Relaxed structures: Cd2Hg2SeTe3

In Cd2Hg2SeTe3, every Cd atom was replaced by Mg, Zn or Pb. Each began in the structure of Cd2Hg2SeTe3, and the atoms and the lattice relaxed within its symmetry.

Zn2Hg2SeTe3 (Pm), relaxed in PBEsol (VASP):
{"group": "Pm", "cell": {"a": 7.587, "b": 4.385, "c": 7.588, "beta": 109.43}, "sites": [["Hg", "1a", 0.9928, 0, 0.0048], ["Hg", "1b", 0.5094, 0.5, 0.9974], ["Se", "1b", 0.8812, 0.5, 0.1429], ["Te", "1a", 0.3811, 0, 0.1426], ["Te", "1a", 0.8714, 0, 0.6116], ["Te", "1b", 0.3679, 0.5, 0.6085], ["Zn", "1a", 0.5035, 0, 0.5056], ["Zn", "1b", 0.9928, 0.5, 0.4866]]}

Pb2Hg2SeTe3 (Pm), held on the lattice of Cd2Hg2SeTe3, relaxed in PBEsol (VASP):
{"group": "Pm", "cell": {"a": 7.836, "b": 4.543, "c": 7.851, "beta": 109.37}, "sites": [["Hg", "1a", 0.9108, 0, 0.0615], ["Hg", "1b", 0.9564, 0.5, 0.3509], ["Pb", "1a", 0.8551, 0, 0.6232], ["Pb", "1b", 0.4035, 0.5, 0.9762], ["Se", "1b", 0.0149, 0.5, 0.8921], ["Te", "1a", 0.1846, 0, 0.4029], ["Te", "1a", 0.5604, 0, 0.8119], ["Te", "1b", 0.6145, 0.5, 0.3812]]}
